Relaxed structures: GeSiC2

One point defect at a time was put into strained GeSiC2: C vacancy (next to 1 Ge and 3 Si); C vacancy (next to 4 Ge); Si-on-Ge antisite (site 1 of 2). The perfect cell has 32 atoms. Its lattice was held, and the atoms relaxed.

GeSiC2 (P3m1), under -1% of biaxial strain in the (0001) plane, relaxed in PBEsol (VASP):
{"group": "P3m1", "cell": {"a": 3.118, "c": 10.357}, "sites": [["C", "1a", 0, 0, 0.258], ["C", "1b", "1/3", "2/3", 0.4993], ["C", "1b", "1/3", "2/3", 0.9987], ["C", "1c", "2/3", "1/3", 0.7414], ["Ge", "1a", 0, 0, 0.0658], ["Ge", "1b", "1/3", "2/3", 0.8089], ["Si", "1b", "1/3", "2/3", 0.3167], ["Si", "1c", "2/3", "1/3", 0.5593]]}

A neutral C vacancy (next to 1 Ge and 3 Si) in GeSiC2 (P3m1), under -1% of biaxial strain in the (0001) plane, 32-atom cell, relaxed in PBEsol (VASP):
{"group": "P3m1", "cell": {"a": 6.236, "c": 10.357}, "sites": [["C", "1a", 0, 0, 0.0032], ["C", "1a", 0, 0, 0.5017], ["C", "1c", "2/3", "1/3", 0.2572], ["C", "3d", 0.0033, 0.5016, 0.0003], ["C", "3d", 0.1669, 0.3339, 0.2594], ["C", "3d", 0.3289, 0.1645, 0.7454], ["C", "3d", 0.5002, 0.0004, 0.5007], ["Ge", "1a", 0, 0, 0.1925], ["Ge", "1b", "1/3", "2/3", 0.9199], ["Ge", "3d", 0.0014, 0.5007, 0.1901], ["Ge", "3d", 0.3336, 0.1668, 0.9371], ["Si", "1a", 0, 0, 0.6839], ["Si", "1c", "2/3", "1/3", 0.4391], ["Si", "3d", 0.1667, 0.3335, 0.441], ["Si", "3d", 0.5095, 0.0189, 0.6821]]}

A neutral C vacancy (next to 4 Ge) in GeSiC2 (P3m1), under -1% of biaxial strain in the (0001) plane, 32-atom cell, spin-polarized, relaxed in PBEsol (VASP):
{"group": "P3m1", "cell": {"a": 6.236, "c": 10.357}, "sites": [["C", "1a", 0, 0, 0.5009], ["C", "1b", "1/3", "2/3", 0.7423], ["C", "1c", "2/3", "1/3", 0.259], ["C", "3d", 0.0002, 0.5001, 0.5006], ["C", "3d", 0.0014, 0.5007, 0.0025], ["C", "3d", 0.1667, 0.3334, 0.2587], ["C", "3d", 0.334, 0.167, 0.7414], ["Ge", "1a", 0, 0, 0.1864], ["Ge", "1b", "1/3", "2/3", 0.9338], ["Ge", "3d", 0.0003, 0.5001, 0.1924], ["Ge", "3d", 0.3277, 0.1638, 0.9341], ["Si", "1a", 0, 0, 0.6828], ["Si", "1c", "2/3", "1/3", 0.4413], ["Si", "3d", 0.1665, 0.3331, 0.4406], ["Si", "3d", 0.5002, 0.0003, 0.6832]]}

A neutral Si-on-Ge antisite (site 1 of 2) in GeSiC2 (P3m1), under -1% of biaxial strain in the (0001) plane, 32-atom cell, relaxed in PBEsol (VASP):
{"group": "P3m1", "cell": {"a": 6.236, "c": 10.357}, "sites": [["C", "1a", 0, 0, 0.7486], ["C", "1b", "1/3", "2/3", 0.2572], ["C", "1c", "2/3", "1/3", 0.0016], ["C", "1c", "2/3", "1/3", 0.5005], ["C", "3d", 0.1621, 0.3242, 0.9988], ["C", "3d", 0.1663, 0.3327, 0.5014], ["C", "3d", 0.3331, 0.1666, 0.2586], ["C", "3d", 0.5001, 0.0002, 0.7419], ["Ge", "1c", "2/3", "1/3", 0.1914], ["Ge", "3d", 0.166, 0.3321, 0.19], ["Ge", "3d", 0.5003, 0.0007, 0.9339], ["Si", "1a", 0, 0, 0.9346], ["Si", "1b", "1/3", "2/3", 0.4409], ["Si", "1c", "2/3", "1/3", 0.6831], ["Si", "3d", 0.1661, 0.3323, 0.6847], ["Si", "3d", 0.3331, 0.1666, 0.4408]]}
